Triclinic NaSrCoF6 from first principles

The starting structure is that of LiSrNiF6 (P-31c), with Ni replaced by Co, and Li replaced by Na.

VASP relaxed the atoms and the lattice in PBE+U, with PBE PAW potentials (F, Na_pv, Co, Sr_sv), a 520 eV cutoff, Gaussian smearing of 0.05 eV, U = 3.32 eV on Co d and 5×5×2 k-points along the computed cell's own vectors. r2SCAN was run once at that geometry, with no U, from the same starting spins. The spins are collinear and spin–orbit coupling is left out, so no moment has an orbital part. An atom's moment is the part within a sphere round it, so the atoms' moments needn't add up to the cell's. In a test, such moments on V to Ni lay typically 0.2 to 0.4 μB from measured ordered moments. In a test, a search of spin orders like the one below ended with antiparallel spins for three in four known antiferromagnets, and with parallel ones for seven in eight ferromagnets.

Computing times, on virtual CPUs of a shared Intel Xeon server
Method | k-points | Work | Runs | Total CPU time
PBE+U (VASP) | 5×5×2 | 1 cell of 18 atoms, relaxed | 18 | 10 h
r2SCAN (VASP) | 5×5×2 | 1 cell of 18 atoms, fixed geometry | 1 | 3.7 h
A total includes any relaxation, mostly from another method's geometry, and further runs for band edges, spin states, other properties or references, whose cells and meshes can differ.

The relaxed crystal lies within 0.1 Å of the higher symmetry P-31c. In a test of crystals so near a higher symmetry, about one in twenty had stopped over 1 meV per atom short of its minimum. The PBE+U formation energy is against the pure elements, each relaxed by the same method but with no U on Co. It includes the fitted corrections of Wang et al. (2021) that the Materials Project uses: −0.462 eV for each F and −1.638 eV for each Co. In a test on known compounds, such values lay typically 0.05 eV per atom from measured enthalpies, and over 0.18 in one case of ten. It doesn't show whether the crystal is stable against other compounds.

The crystal is triclinic, P1 (No. 1), with a = 5.538 Å, b = 5.569 Å, c = 10.231 Å, α = 90.0°, β = 90.1°, γ = 119.6°. These and the sites are of the conventional cell, and the computed one has 18 atoms.

Element | Site | Position | Spin moment in PBE+U (μB) | Spin moment in r2SCAN (μB)
F | 1a | 0.3310, 0.3826, 0.1409 | 0.12 | 0.13
F | 1a | 0.9522, 0.6196, 0.6397 | 0.10 | 0.10
F | 1a | 0.3885, 0.3343, 0.6416 | 0.13 | 0.14
F | 1a | 0.6687, 0.0448, 0.6400 | 0.09 | 0.10
F | 1a | 0.3359, 0.9461, 0.3571 | 0.12 | 0.13
F | 1a | 0.6225, 0.9526, 0.1403 | 0.09 | 0.10
F | 1a | 0.0482, 0.6625, 0.1397 | 0.10 | 0.11
F | 1a | 0.6216, 0.6676, 0.3582 | 0.10 | 0.11
F | 1a | 0.3827, 0.0485, 0.8587 | 0.10 | 0.10
F | 1a | 0.0484, 0.3762, 0.3582 | 0.09 | 0.10
F | 1a | 0.6686, 0.6222, 0.8586 | 0.09 | 0.10
F | 1a | 0.9472, 0.3305, 0.8562 | 0.13 | 0.14
Na | 1a | 0.6688, 0.3311, 0.2493 | 0.00 | 0.00
Na | 1a | 0.3356, 0.6705, 0.7493 | 0.00 | 0.00
Co | 1a | 0.3347, 0.6646, 0.2491 | 3.28 | 3.24
Co | 1a | 0.6682, 0.3334, 0.7492 | 3.28 | 3.25
Sr | 1a | 0.9993, 0.9957, 0.9994 | 0.01 | 0.01
Sr | 1a | 0.0003, 0.9990, 0.4993 | 0.01 | 0.01

Net spin moment of the 18-atom cell: PBE+U gives 8.00 μB, r2SCAN gives 7.99 μB
Formation energy: PBE+U gives −3.094 eV/atom
Volume: PBE+U gives 15.24 Å³ per atom

In PBE+U the state given has parallel spins, and a gap at the computed k-points. Its spins started with sizes of 4 μB on Co. The crystal was first relaxed from a start with parallel spins, and one other pattern of signs was then tried at that geometry. The first state was taken further. The other had antiparallel spins that cancel, and lay 2 meV per atom of Co above it. So small a difference leaves the true order open. The same was done from low starting moments on Co, which ended 35 meV per atom higher, with no moment on Co. While the symmetry was kept, the lowest of these states had partly filled d levels and no gap. So it was relaxed again with no symmetry, which lets the d orbitals fill otherwise. That lowered it by 64 meV per atom, and gave the structure and values here. The orders weren't compared again. Any distortions of under 0.02 Å were then averaged out. The crystal started in the space group P-31c and ended in P1. That change may belong to this one state at 0 K, and need not be seen in a sample.